Computed properties of BaCaW2O8 (I-4)

BaCaW2O8 was derived from BaSrW2O8 (I-4; itself made from BaWO4 by substitution) by replacing Sr by Ca.

How was it computed?
We optimised the atoms and lattice with plane-wave PBEsol in VASP, keeping the symmetry. We then ran the hybrid HSE06@PBE (GPAW) on the result. For comparison we relaxed it with the machine-learned potential PET-MAD-S 1.6.

Computing times, on virtual CPUs of a shared server
Method | k-points | One run
PBEsol (VASP) | 5×5×5 | not given
HSE06@PBE (GPAW) | 3×3×3 | 6.8 min on 4 CPUs
PET-MAD-S 1.6 | n/a | under 1 s on 1 CPU
One run is the wall time to compute the 12-atom cell from scratch, at fixed geometry with those k-points, plus any analysis of its bands, orbitals and charges, which differs between methods.

Spin-orbit coupling is left out of the properties listed below, though the crystal holds W.

Where are the atoms?
data_BaCaW2O8
_symmetry_space_group_name_H-M 'I-4'
_symmetry_Int_Tables_number 82
_cell_length_a 5.462
_cell_length_b 5.462
_cell_length_c 11.922
_cell_angle_alpha 90
_cell_angle_beta 90
_cell_angle_gamma 90
loop_
_atom_site_label
_atom_site_fract_x
_atom_site_fract_y
_atom_site_fract_z
O1 0.2402 0.1249 0.0862
O2 0.1582 0.2709 0.3301
Ca1 0.5 0 0.25
Ba1 0 0 0.5
W1 0 0.5 0.25
W2 0 0 0

Ba has 8 O at 2.65 to 2.70 Å; Ca has 8 O at 2.51 to 2.57 Å; W has 4 O at 1.80 Å.

What does the calculation predict?
Property | Method and value
Band gap (eV) | PBEsol gives 4.15, HSE06@PBE gives 6.00
Formation energy (eV/atom) | PBEsol gives −2.653
Volume per atom (Å³) | PBEsol gives 14.82, PET-MAD-S 1.6 gives 14.90
Bulk modulus (GPa) | PET-MAD-S 1.6 gives 74

In PBEsol the gap is nearly direct; the valence edge is mainly O p. mBJ in the program VASP has no result, as it failed a test of convergence.

What is known of its stability?
At 0 K, PET-MAD-S 1.6 finds no imaginary vibration in a supercell of 48 atoms.